Computed properties of TiTa4Re5 (P4/mmm)

TiTa4Re5 was modelled from TiTa4Mn5 (P4/mmm) by replacing Mn by Re.

How was it computed?
The geometry is from r2SCAN (our DFT code, 500 eV cutoff) under symmetry constraints. Values from the hybrid HSE06 (our DFT code), PBEsol (our DFT code) and the machine-learned potential PET-OMat-S follow a separate relaxation.

Computing times, on virtual CPUs of a shared AMD EPYC server
Method | k-points | One run
r2SCAN (our DFT code) | 10×10×2 | 56 s on 1 CPU
r2SCAN (VASP) | 10×10×2 | not given
PBEsol (our DFT code) | 10×10×2 | 40 s on 1 CPU
LAK (VASP) | 10×10×2 | not given
r2SCAN-L (VASP) | 10×10×2 | not given
HSE06 (our DFT code) | 10×10×2 | 37 s on 6 CPUs
PET-OMat-S | n/a | under 1 s on 1 CPU
One run is the wall time to compute the 10-atom cell from scratch, at fixed geometry with those k-points, plus any analysis of its bands, orbitals and charges, which differs between methods.

HSE06 tends to make a metal's bands too wide and its moments too large, so a GGA is often nearer to measurement. The density of states is a broadened average over interpolated bands, and can be 20% or more from the value at the Fermi level itself.

Where are the atoms?
{"space_group": "P4/mmm (No. 123)", "abc_angstrom": [3.175, 3.175, 15.841], "angles": [90, 90, 90], "sites": [["Ti", "1a", 0, 0, 0], ["Re", "1d", 0.5, 0.5, 0.5], ["Re", "2h", 0.5, 0.5, 0.0981], ["Re", "2h", 0.5, 0.5, 0.2988], ["Ta", "2g", 0, 0, 0.1961], ["Ta", "2g", 0, 0, 0.3987]]}

What is known of its stability?
At 0 K, PBEsol finds no imaginary vibration at the zone centre.

What does the calculation predict?
Property | r2SCAN | HSE06 | PBEsol | PET-OMat-S
Formation energy (eV/atom) | −0.502 | −0.593 | −0.412 | −0.436
Volume per atom (Å³) | 15.97 | 15.88 | 15.72 | 16.23
Bulk modulus (GPa) | 283 | 292 | 288 | 264
Density of states at E_F (states/eV per atom) | 0.46 | 0.40 | 0.48 | n/a
Shear modulus (GPa) | 135 | 139 | 136 | 129
Debye temperature from elasticity (K) | 365 | 370 | 364 | 357
Highest phonon at Γ (cm⁻¹) | n/a | 338 | 325 | 319

It has no band gap in r2SCAN, and the states at the Fermi level are mainly Re d. It has none in HSE06 either.